Relaxed structures: Zr3GeN2

In Zr3GeN2, one Zr atom in 18 (3-fold site) was replaced by Nb, Mo or Hf. All runs used one cell of 36 atoms, in which the atoms and the lattice relaxed.

Nb substituting for Zr (3-fold site) in Zr3GeN2 (P63/mmc), 1 in 18, relaxed in r2SCAN:
{"group": "P31m", "cell": {"a": 5.59, "c": 19.156}, "sites": [["Ge", "3c", 0, 0.6652, 0.7504], ["Ge", "3c", 0, 0.6895, 0.2483], ["N", "1a", 0, 0, 0.5675], ["N", "1a", 0, 0, 0.9334], ["N", "2b", "1/3", "2/3", 0.5674], ["N", "2b", "1/3", "2/3", 0.9332], ["N", "3c", 0, 0.3353, 0.4311], ["N", "3c", 0, 0.337, 0.0695], ["Nb", "1a", 0, 0, 0.1352], ["Zr", "1a", 0, 0, 0.364], ["Zr", "2b", "1/3", "2/3", 0.1385], ["Zr", "2b", "1/3", "2/3", 0.3598], ["Zr", "3c", 0, 0.333, 0.8635], ["Zr", "3c", 0, 0.3333, 0.6373], ["Zr", "3c", 0, 0.6659, 0.4994], ["Zr", "3c", 0, 0.668, 0.0014]]}

Nb substituting for Zr (3-fold site) in Zr3GeN2 (P63/mmc), 1 in 18, relaxed in PBEsol:
{"group": "P31m", "cell": {"a": 5.543, "c": 19.045}, "sites": [["Ge", "3c", 0, 0.6656, 0.7504], ["Ge", "3c", 0, 0.6863, 0.2483], ["N", "1a", 0, 0, 0.5682], ["N", "1a", 0, 0, 0.9329], ["N", "2b", "1/3", "2/3", 0.568], ["N", "2b", "1/3", "2/3", 0.9325], ["N", "3c", 0, 0.3352, 0.0702], ["N", "3c", 0, 0.3354, 0.4304], ["Nb", "1a", 0, 0, 0.1347], ["Zr", "1a", 0, 0, 0.3641], ["Zr", "2b", "1/3", "2/3", 0.138], ["Zr", "2b", "1/3", "2/3", 0.3605], ["Zr", "3c", 0, 0.3331, 0.864], ["Zr", "3c", 0, 0.3334, 0.6368], ["Zr", "3c", 0, 0.6661, 0.4994], ["Zr", "3c", 0, 0.6673, 0.0013]]}

Mo substituting for Zr (3-fold site) in Zr3GeN2 (P63/mmc), 1 in 18, relaxed in r2SCAN:
{"group": "P31m", "cell": {"a": 5.594, "c": 19.049}, "sites": [["Ge", "3c", 0, 0.6636, 0.7508], ["Ge", "3c", 0, 0.7021, 0.2465], ["Mo", "1a", 0, 0, 0.1334], ["N", "1a", 0, 0, 0.5671], ["N", "1a", 0, 0, 0.9343], ["N", "2b", "1/3", "2/3", 0.567], ["N", "2b", "1/3", "2/3", 0.9348], ["N", "3c", 0, 0.3365, 0.4298], ["N", "3c", 0, 0.3439, 0.0712], ["Zr", "1a", 0, 0, 0.364], ["Zr", "2b", "1/3", "2/3", 0.139], ["Zr", "2b", "1/3", "2/3", 0.3574], ["Zr", "3c", 0, 0.3326, 0.8645], ["Zr", "3c", 0, 0.3332, 0.6372], ["Zr", "3c", 0, 0.6656, 0.4986], ["Zr", "3c", 0, 0.6718, 0.0031]]}

Mo substituting for Zr (3-fold site) in Zr3GeN2 (P63/mmc), 1 in 18, relaxed in PBEsol:
{"group": "P31m", "cell": {"a": 5.546, "c": 18.947}, "sites": [["Ge", "3c", 0, 0.6644, 0.7509], ["Ge", "3c", 0, 0.6985, 0.2466], ["Mo", "1a", 0, 0, 0.1331], ["N", "1a", 0, 0, 0.5678], ["N", "1a", 0, 0, 0.9338], ["N", "2b", "1/3", "2/3", 0.5677], ["N", "2b", "1/3", "2/3", 0.934], ["N", "3c", 0, 0.3367, 0.4292], ["N", "3c", 0, 0.3406, 0.0717], ["Zr", "1a", 0, 0, 0.3642], ["Zr", "2b", "1/3", "2/3", 0.1385], ["Zr", "2b", "1/3", "2/3", 0.3582], ["Zr", "3c", 0, 0.3326, 0.865], ["Zr", "3c", 0, 0.3334, 0.6367], ["Zr", "3c", 0, 0.6658, 0.4986], ["Zr", "3c", 0, 0.6705, 0.0029]]}

Hf substituting for Zr (3-fold site) in Zr3GeN2 (P63/mmc), 1 in 18, relaxed in r2SCAN:
{"group": "P31m", "cell": {"a": 5.6, "c": 19.179}, "sites": [["Ge", "3c", 0, 0.6666, 0.7501], ["Ge", "3c", 0, 0.6762, 0.2493], ["Hf", "1a", 0, 0, 0.1358], ["N", "1a", 0, 0, 0.5677], ["N", "1a", 0, 0, 0.9325], ["N", "2b", "1/3", "2/3", 0.5677], ["N", "2b", "1/3", "2/3", 0.9323], ["N", "3c", 0, 0.3292, 0.0691], ["N", "3c", 0, 0.3341, 0.4316], ["Zr", "1a", 0, 0, 0.3632], ["Zr", "2b", "1/3", "2/3", 0.1382], ["Zr", "2b", "1/3", "2/3", 0.3615], ["Zr", "3c", 0, 0.3333, 0.863], ["Zr", "3c", 0, 0.3334, 0.6373], ["Zr", "3c", 0, 0.6654, 0.0004], ["Zr", "3c", 0, 0.6663, 0.4996]]}

Hf substituting for Zr (3-fold site) in Zr3GeN2 (P63/mmc), 1 in 18, relaxed in PBEsol:
{"group": "P31m", "cell": {"a": 5.552, "c": 19.082}, "sites": [["Ge", "3c", 0, 0.6665, 0.7501], ["Ge", "3c", 0, 0.6735, 0.2494], ["Hf", "1a", 0, 0, 0.1357], ["N", "1a", 0, 0, 0.5684], ["N", "1a", 0, 0, 0.9319], ["N", "2b", "1/3", "2/3", 0.5684], ["N", "2b", "1/3", "2/3", 0.9316], ["N", "3c", 0, 0.3297, 0.0695], ["N", "3c", 0, 0.334, 0.4311], ["Zr", "1a", 0, 0, 0.3635], ["Zr", "2b", "1/3", "2/3", 0.1375], ["Zr", "2b", "1/3", "2/3", 0.3623], ["Zr", "3c", 0, 0.3333, 0.8634], ["Zr", "3c", 0, 0.3334, 0.6367], ["Zr", "3c", 0, 0.6655, 0.0004], ["Zr", "3c", 0, 0.6664, 0.4997]]}
